IrNiGe4 (I4/mcm)

The starting structure is that of LiIrSn4 (I4/mcm), with Li replaced by Ni, and Sn replaced by Ge.

Method
VASP relaxed the atoms and the lattice in PBE, with PBE PAW potentials (Ni_pv, Ge_d, Ir), a 520 eV cutoff, Gaussian smearing of 0.1 eV and 6×6×6 k-points along the computed cell's own vectors. The spins are collinear and spin–orbit coupling is left out, so no moment has an orbital part. An atom's moment is the part within a sphere round it, so the atoms' moments needn't add up to the cell's.

Computing times, on virtual CPUs of a shared Intel Xeon server
Method | k-points | Work | Runs | Total CPU time
PBE (VASP) | 6×6×6 | 1 cell of 12 atoms, relaxed | 5 | 2.6 h
A total includes any relaxation, mostly from another method's geometry, and further runs for band edges, spin states, other properties or references, whose cells and meshes can differ.

The PBE formation energy is against the pure elements, each relaxed by the same method, and has no fitted corrections. In a test on known compounds, such values lay typically 0.05 eV per atom from measured enthalpies, and over 0.18 in one case of ten. It doesn't show whether the crystal is stable against other compounds.

Structure
The crystal is tetragonal (I4/mcm). Its 12-atom cell in extended XYZ format, in Å:
12
Lattice="-2.9792 2.9792 5.3192 2.9792 -2.9792 5.3192 2.9792 2.9792 -5.3192" pbc="T T T"
Ni 0 0 0
Ni 0 0 5.319
Ge 0.903 2.076 -1.348
Ge 3.882 0.903 -1.348
Ge -0.903 2.076 3.971
Ge 3.882 0.903 1.348
Ge -0.903 2.076 6.667
Ge 2.076 0.903 6.667
Ge 0.903 2.076 1.348
Ge 2.076 0.903 3.971
Ir 0 0 2.66
Ir 0 0 7.979

Spin moments in μB, in the same order of atoms:
PBE: 0.00 0.00 0.00 0.00 0.00 0.00 0.00 0.00 0.00 0.00 0.00 0.00

Results
Property | Method and value
Net spin moment of the 12-atom cell | PBE gives 0.00 μB
Formation energy | PBE gives −0.152 eV/atom
Volume | PBE gives 15.74 Å³ per atom

In PBE the state given has no atom with a moment of 0.1 μB or more, and no gap or one of under 0.1 eV. Its spins started with sizes of 1.5 μB on Ni. The crystal was first relaxed from a start with parallel spins, and two other patterns of signs were then tried at that geometry. Both ended with much the same moments as the first. An order that wasn't tried may lie lower. The relaxation kept the symmetry of the atoms and their starting spins. Any distortions of under 0.02 Å were then averaged out.